Relaxed structures: WVO4

In WVO4, every V atom was replaced by Ti, Nb or Mo. Each began in the structure of WVO4, and the atoms and the lattice relaxed within its symmetry.

WTiO4 (P21/c), relaxed in PBE (VASP):
{"group": "P2_1/c", "cell": {"a": 5.616, "b": 4.799, "c": 5.631, "beta": 118.12}, "sites": [["O", "4e", 0.1423, 0.2117, 0.3472], ["O", "4e", 0.3473, 0.7049, 0.6445], ["Ti", "2d", 0.5, 0, 0.5], ["W", "2a", 0, 0, 0]]}

WNbO4 (P21/c), relaxed in PBE (VASP):
{"group": "P2_1/c", "cell": {"a": 5.615, "b": 4.987, "c": 5.717, "beta": 119.25}, "sites": [["Nb", "2d", 0.5, 0, 0.5], ["O", "4e", 0.1362, 0.7186, 0.7833], ["O", "4e", 0.3519, 0.2118, 0.7147], ["W", "2c", 0, 0, 0.5]]}

WMoO4 (P21/c), relaxed in PBE (VASP):
{"group": "P2_1/c", "cell": {"a": 5.456, "b": 4.973, "c": 5.671, "beta": 118.76}, "sites": [["Mo", "2b", 0.5, 0, 0], ["O", "4e", 0.1371, 0.2203, 0.7815], ["O", "4e", 0.3552, 0.7162, 0.7184], ["W", "2a", 0, 0, 0]]}

WMoO4 (P21/c), held on the lattice of WVO4, spin-polarized, relaxed in PBE (VASP):
{"group": "P2_1/c", "cell": {"a": 5.568, "b": 4.734, "c": 5.609, "beta": 116.64}, "sites": [["Mo", "2d", 0.5, 0, 0.5], ["O", "4e", 0.1399, 0.2159, 0.3456], ["O", "4e", 0.3488, 0.7103, 0.6401], ["W", "2a", 0, 0, 0]]}
